Relaxed structures: GaAlPSb

Films of GaAlPSb with (11-20) faces were cut to different thicknesses. Each has the bulk's composition, and bare surfaces. Indices refer to the conventional cell of the ordered crystal (R3m). The in-plane lattice was held at the bulk's, and all atoms relaxed.

The (11-20) surface of GaAlPSb (R3m), 4.1 Å film, relaxed in PBEsol (VASP):
8
Lattice="7.1176 0 0 -2.3486 6.6807 0 0 0 15.0443" pbc="T T F"
Sb -0.985 5.705 6.041
P 3.77 2.372 6.489
Al 3.426 0.193 7.275
Ga 5.694 3.422 7.276
Ga 6.868 0.082 7.769
Al 2.251 3.533 7.769
P 2.596 5.712 8.555
Sb 0.189 2.365 9.003

The (11-20) surface of GaAlPSb (R3m), 6.1 Å film, relaxed in PBEsol (VASP):
12
Lattice="7.1176 0 0 -2.3486 6.6807 0 0 0 17.0886" pbc="T T F"
Sb -1.22 5.923 6.098
P 3.582 2.471 6.446
Ga 5.666 3.424 6.82
Al 3.474 0.188 6.997
Sb 0.207 2.377 8.544
Al 2.74 3.245 8.544
P 2.549 5.705 8.544
Ga -2.252 6.417 8.544
Al 3.474 0.188 10.092
Ga 5.666 3.424 10.269
P 3.582 2.471 10.642
Sb -1.22 5.923 10.991

The (11-20) surface of GaAlPSb (R3m), 8.2 Å film, relaxed in PBEsol (VASP):
16
Lattice="7.1176 0 0 -2.3486 6.6807 0 0 0 19.1329" pbc="T T F"
Sb -1.191 5.9 5.954
P 3.573 2.481 6.54
Ga 5.636 3.495 6.94
Al 3.369 0.204 7.125
Ga 4.762 6.502 8.273
Al 2.663 3.315 8.547
P 2.515 5.752 8.569
Sb 0.134 2.415 8.663
Sb -1.041 5.755 10.47
P 3.689 2.412 10.564
Al 1.489 6.656 10.586
Ga 5.936 3.162 10.86
Al 2.195 3.544 12.007
Ga 6.81 0.155 12.193
P 2.398 5.821 12.593
Sb -0.016 2.559 13.179
